Relaxed structures: In3As2Sb

In In3As2Sb, every As atom was replaced by N or P. Each began in the structure of In3As2Sb, and the atoms and the lattice relaxed within its symmetry.

In3N2Sb (I-4m2), relaxed in PBEsol (VASP):
{"group": "I-4m2", "cell": {"a": 3.74, "c": 17.779}, "sites": [["In", "2c", 0, 0.5, 0.25], ["In", "4f", 0, 0.5, 0.6197], ["N", "4e", 0, 0, 0.1841], ["Sb", "2b", 0, 0, 0.5]]}

In3P2Sb (I-4m2), held on the lattice of In3As2Sb, relaxed in PBEsol (VASP):
{"group": "I-4m2", "cell": {"a": 4.426, "c": 18.575}, "sites": [["In", "2c", 0, 0.5, 0.25], ["In", "4f", 0, 0.5, 0.5949], ["P", "4e", 0, 0, 0.1726], ["Sb", "2b", 0, 0, 0.5]]}
